Relaxed structures: Co5Ga4Ge

Films of Co5Ga4Ge were cut with (110) or (101) faces. Each has the bulk's composition, and bare surfaces. Indices refer to the conventional cell of the ordered crystal (P4/mmm). The in-plane lattice was held at the bulk's, and all atoms relaxed.

Co5Ga4Ge (P4/mmm), spin-polarized, relaxed in r2SCAN (doubtful):
{"group": "P4/mmm", "cell": {"a": 2.859, "c": 14.29}, "sites": [["Co", "1a", 0, 0, 0], ["Co", "2g", 0, 0, 0.1996], ["Co", "2g", 0, 0, 0.4036], ["Ga", "2h", 0.5, 0.5, 0.0996], ["Ga", "2h", 0.5, 0.5, 0.2979], ["Ge", "1d", 0.5, 0.5, 0.5]]}

The (110) surface of Co5Ga4Ge (P4/mmm), 8.0 Å film, spin-polarized, relaxed in PBEsol:
40
Lattice="14.3037 0 0 0 4.0196 0 0 0 19.0243" pbc="T T F"
Ga 1.423 0 6.338
Ge 7.152 0 6.259
Ga 12.88 0 6.338
Ga 4.272 0 6.356
Ga 10.032 0 6.356
Co 0 2.01 6.614
Co 2.861 2.01 6.609
Co 5.805 2.01 6.625
Co 8.499 2.01 6.625
Co 11.443 2.01 6.609
Co 0 0 8.53
Co 2.87 0 8.537
Co 5.785 0 8.549
Co 8.519 0 8.549
Co 11.434 0 8.537
Ga 1.429 2.01 8.516
Ga 4.281 2.01 8.504
Ge 7.152 2.01 8.502
Ga 10.022 2.01 8.504
Ga 12.875 2.01 8.516
Ga 1.429 0 10.508
Ga 4.281 0 10.52
Ge 7.152 0 10.522
Ga 10.022 0 10.52
Ga 12.875 0 10.508
Co 0 2.01 10.494
Co 2.87 2.01 10.488
Co 5.785 2.01 10.475
Co 8.519 2.01 10.475
Co 11.434 2.01 10.488
Co 0 0 12.41
Co 2.861 0 12.416
Co 5.805 0 12.399
Co 8.499 0 12.399
Co 11.443 0 12.416
Ga 1.423 2.01 12.686
Ga 4.272 2.01 12.668
Ga 10.032 2.01 12.668
Ga 12.88 2.01 12.686
Ge 7.152 2.01 12.766

The (110) surface of Co5Ga4Ge (P4/mmm), 8.0 Å film, spin-polarized, relaxed in r2SCAN (doubtful):
40
Lattice="14.2898 0 0 0 4.0438 0 0 0 19.0243" pbc="T T F"
Ge 7.145 0 6.209
Ga 1.458 0 6.396
Ga 4.341 0 6.393
Ga 9.949 0 6.393
Ga 12.832 0 6.396
Co 0 2.022 6.511
Co 2.911 2.022 6.517
Co 11.379 2.022 6.517
Co 5.833 2.022 6.606
Co 8.456 2.022 6.606
Co 0 0 8.534
Co 5.778 0 8.541
Co 8.512 0 8.541
Ga 1.44 2.022 8.48
Ga 4.282 2.022 8.487
Ge 7.145 2.022 8.499
Ga 10.007 2.022 8.487
Ga 12.85 2.022 8.48
Co 2.871 0 8.551
Co 11.419 0 8.551
Ga 1.44 0 10.544
Ga 4.282 0 10.537
Ge 7.145 0 10.525
Ga 10.007 0 10.537
Ga 12.85 0 10.544
Co 0 2.022 10.49
Co 2.871 2.022 10.474
Co 5.778 2.022 10.483
Co 8.512 2.022 10.483
Co 11.419 2.022 10.474
Co 5.833 0 12.418
Co 8.456 0 12.418
Co 0 0 12.513
Co 2.911 0 12.507
Co 11.379 0 12.507
Ga 1.458 2.022 12.628
Ga 4.341 2.022 12.632
Ga 9.949 2.022 12.632
Ga 12.832 2.022 12.628
Ge 7.145 2.022 12.815

The (101) surface of Co5Ga4Ge (P4/mmm), 11.1 Å film, spin-polarized, relaxed in PBEsol:
40
Lattice="14.5834 0 0 0 2.8423 0 0 0 23.6015" pbc="T T F"
Ga 0.879 1.421 6.572
Co 8.573 0 6.729
Ga 3.867 1.421 7.081
Co 11.096 0 7.151
Ge 6.831 1.421 7.392
Co 13.962 0 7.688
Co 2.217 0 8.087
Ga 9.563 1.421 8.327
Co 5.207 0 8.549
Ga 12.297 1.421 8.679
Ga 0.531 1.421 9.278
Co 7.797 0 9.4
Ga 3.397 1.421 9.762
Co 10.679 0 9.981
Ge 6.168 1.421 10.349
Co 13.435 0 10.405
Co 1.715 0 10.882
Ga 8.991 1.421 11.049
Co 4.582 0 11.458
Ga 11.808 1.421 11.58
Ga 0.016 1.421 12.021
Co 7.242 0 12.143
Ga 2.833 1.421 12.553
Co 10.108 0 12.719
Co 12.972 0 13.196
Ge 5.656 1.421 13.253
Co 1.144 0 13.621
Ga 8.427 1.421 13.839
Co 4.027 0 14.202
Ga 11.292 1.421 14.323
Ga 14.11 1.421 14.922
Co 6.617 0 15.053
Ga 2.26 1.421 15.274
Co 9.606 0 15.515
Co 12.445 0 15.914
Ge 4.993 1.421 16.21
Co 0.728 0 16.45
Ga 7.957 1.421 16.52
Co 3.251 0 16.872
Ga 10.944 1.421 17.03

The (101) surface of Co5Ga4Ge (P4/mmm), 11.1 Å film, spin-polarized, relaxed in r2SCAN (doubtful):
40
Lattice="14.573 0 0 0 2.8594 0 0 0 23.6015" pbc="T T F"
Ga 0.902 1.43 6.511
Co 8.643 0 6.561
Co 11.252 0 6.995
Ga 3.868 1.43 7.077
Ge 6.846 1.43 7.424
Co 13.837 0 7.527
Co 2.197 0 8.048
Ga 9.592 1.43 8.287
Co 5.183 0 8.564
Ga 12.3 1.43 8.76
Ga 0.509 1.43 9.216
Co 7.808 0 9.352
Ga 3.366 1.43 9.751
Co 10.661 0 9.955
Ge 6.187 1.43 10.349
Co 13.456 0 10.4
Co 1.697 0 10.884
Ga 8.986 1.43 11.052
Co 4.586 0 11.451
Ga 11.797 1.43 11.574
Ga 0.018 1.43 12.028
Co 7.229 0 12.151
Ga 2.829 1.43 12.55
Co 10.118 0 12.718
Co 12.932 0 13.201
Ge 5.629 1.43 13.253
Co 1.154 0 13.646
Ga 8.449 1.43 13.85
Co 4.007 0 14.249
Ga 11.306 1.43 14.386
Ga 14.088 1.43 14.842
Co 6.632 0 15.038
Ga 2.223 1.43 15.314
Co 9.618 0 15.553
Co 12.551 0 16.074
Ge 4.97 1.43 16.177
Ga 7.947 1.43 16.525
Co 0.563 0 16.606
Co 3.172 0 17.041
Ga 10.913 1.43 17.09
